Relaxed structures: Sn2CrTe2F2

Biaxial strain was applied to Sn2CrTe2F2 in the (001) plane. Positive strain is tensile. Indices refer to the conventional cell of the ordered crystal (P-4m2). The atoms and the rest of the lattice relaxed, so that the only stress is the imposed one.

Sn2CrTe2F2 (P-4m2), spin-polarized, not the ground state, unstable to distortion according to a learned potential, relaxed in r2SCAN:
{"group": "P-4m2", "cell": {"a": 4.063, "c": 9.869}, "sites": [["Cr", "1a", 0, 0, 0], ["F", "1c", 0.5, 0.5, 0.5], ["F", "1d", 0, 0, 0.5], ["Sn", "2g", 0, 0.5, 0.6488], ["Te", "2g", 0, 0.5, 0.1852]]}

Sn2CrTe2F2 (P-4m2), +1.5% biaxial strain in the (001) plane, spin-polarized, not the ground state, relaxed in r2SCAN:
{"group": "P-4m2", "cell": {"a": 4.123, "c": 9.702}, "sites": [["Cr", "1a", 0, 0, 0], ["F", "1c", 0.5, 0.5, 0.5], ["F", "1d", 0, 0, 0.5], ["Sn", "2g", 0, 0.5, 0.6487], ["Te", "2g", 0, 0.5, 0.1858]]}

Sn2CrTe2F2 (P-4m2), +1.5% biaxial strain in the (001) plane, spin-polarized, not the ground state, relaxed in PBEsol:
{"group": "P-4m2", "cell": {"a": 4.059, "c": 9.558}, "sites": [["Cr", "1a", 0, 0, 0], ["F", "1c", 0.5, 0.5, 0.5], ["F", "1d", 0, 0, 0.5], ["Sn", "2g", 0, 0.5, 0.6526], ["Te", "2g", 0, 0.5, 0.18]]}

Sn2CrTe2F2 (P-4m2), +3% biaxial strain in the (001) plane, spin-polarized, not the ground state, relaxed in r2SCAN:
{"group": "P-4m2", "cell": {"a": 4.184, "c": 9.53}, "sites": [["Cr", "1a", 0, 0, 0], ["F", "1c", 0.5, 0.5, 0.5], ["F", "1d", 0, 0, 0.5], ["Sn", "2g", 0, 0.5, 0.6484], ["Te", "2g", 0, 0.5, 0.1862]]}

Sn2CrTe2F2 (P-4m2), +3% biaxial strain in the (001) plane, spin-polarized, not the ground state, relaxed in PBEsol:
{"group": "P-4m2", "cell": {"a": 4.119, "c": 9.352}, "sites": [["Cr", "1a", 0, 0, 0], ["F", "1c", 0.5, 0.5, 0.5], ["F", "1d", 0, 0, 0.5], ["Sn", "2g", 0, 0.5, 0.653], ["Te", "2g", 0, 0.5, 0.1798]]}

Sn2CrTe2F2 (P-4m2), +4.5% biaxial strain in the (001) plane, spin-polarized, not the ground state, relaxed in r2SCAN:
{"group": "P-4m2", "cell": {"a": 4.245, "c": 9.349}, "sites": [["Cr", "1a", 0, 0, 0], ["F", "1c", 0.5, 0.5, 0.5], ["F", "1d", 0, 0, 0.5], ["Sn", "2g", 0, 0.5, 0.648], ["Te", "2g", 0, 0.5, 0.1866]]}

Sn2CrTe2F2 (P-4m2), +4.5% biaxial strain in the (001) plane, spin-polarized, not the ground state, relaxed in PBEsol:
{"group": "P-4m2", "cell": {"a": 4.178, "c": 9.09}, "sites": [["Cr", "1a", 0, 0, 0], ["F", "1c", 0.5, 0.5, 0.5], ["F", "1d", 0, 0, 0.5], ["Sn", "2g", 0, 0.5, 0.654], ["Te", "2g", 0, 0.5, 0.1784]]}

Sn2CrTe2F2 (P-4m2), +4.5% biaxial strain in the (001) plane, other dimensions held, spin-polarized, not the ground state, relaxed in r2SCAN:
{"group": "P-4m2", "cell": {"a": 4.245, "c": 9.87}, "sites": [["Cr", "1a", 0, 0, 0], ["F", "1c", 0.5, 0.5, 0.5], ["F", "1d", 0, 0, 0.5], ["Sn", "2g", 0, 0.5, 0.6444], ["Te", "2g", 0, 0.5, 0.1845]]}

Sn2CrTe2F2 (P-4m2), +4.5% biaxial strain in the (001) plane, other dimensions held, spin-polarized, not the ground state, relaxed in PBEsol:
{"group": "P-4m2", "cell": {"a": 4.178, "c": 9.745}, "sites": [["Cr", "1a", 0, 0, 0], ["F", "1c", 0.5, 0.5, 0.5], ["F", "1d", 0, 0, 0.5], ["Sn", "2g", 0, 0.5, 0.6485], ["Te", "2g", 0, 0.5, 0.1786]]}
